Crystal record: TiNbAl2 (Fm-3m)

This crystal was derived from TiNbRu2 (Fm-3m; itself made from NbRu by substitution) by replacing Ru by Al.

Method
PBEsol: plane-wave DFT (GPAW), gave the structure
MACE-MPA-0: machine-learned potential, relaxed for itself

Computing times, on virtual CPUs of a shared server
Method | k-points | One run
PBEsol (GPAW) | 10×10×10 | 40 s on 2 CPUs
r2SCAN+rVV10 (VASP) | 10×10×10 | not given
MACE-MPA-0 | n/a | 1 s on 1 CPU
One run is the wall time to compute the 4-atom cell from scratch, at fixed geometry with those k-points, plus any analysis of its bands, orbitals and charges, which differs between methods.

A machine-learned potential finds that this structure, once disturbed, distorts and gains at least 230 meV per atom. The plasma energy is the unscreened one, from the bands' slopes on the Fermi surface, which was sampled on a fine grid of its own, and not on the k-mesh. It is not the plasmon's energy, which is shifted by transitions between bands. Among metals that have been measured, Drude fits to optical data mostly come within 10% of such values for simple and noble metals. They are up to about 40% lower for transition metals and their compounds, and lower still for strongly correlated ones. The product ρλ of resistivity and mean free path follows from the Fermi surface alone, which was sampled on a fine grid of its own, and not on the k-mesh. It assumes one mean free path λ for all electrons, and gives neither ρ nor λ by itself. The smaller it is, the less resistivity a thin film's or wire's surfaces add. As a guide to real films it is rough: among metals that have been measured, fits to resistivity against thickness match it for some, and are larger for most, at times tenfold.

Structure
data_TiNbAl2
_symmetry_space_group_name_H-M 'Fm-3m'
_symmetry_Int_Tables_number 225
_cell_length_a 6.361
_cell_length_b 6.361
_cell_length_c 6.361
_cell_angle_alpha 90
_cell_angle_beta 90
_cell_angle_gamma 90
loop_
_atom_site_label
_atom_site_fract_x
_atom_site_fract_y
_atom_site_fract_z
Ti1 0 0 0
Nb1 0 0 0.5
Al1 0.25 0.25 0.25

Properties
Property | PBEsol | MACE-MPA-0
Formation energy (eV/atom) | −0.145 | −0.147
Volume per atom (Å³) | 16.08 | 16.94
Drude plasma energy (mean over directions), in eV | 4.60 | n/a
Resistivity times mean free path, ρλ (mean over directions), in 10⁻¹⁶ Ω m² | 9.31 | n/a

It has no band gap in PBEsol, and the states at the Fermi level are mainly Nb d and Ti d.

Stability
At 0 K, optB88-vdW in the program VASP finds no imaginary vibration at the zone centre, though MACE-MPA-0 finds it unstable against strain.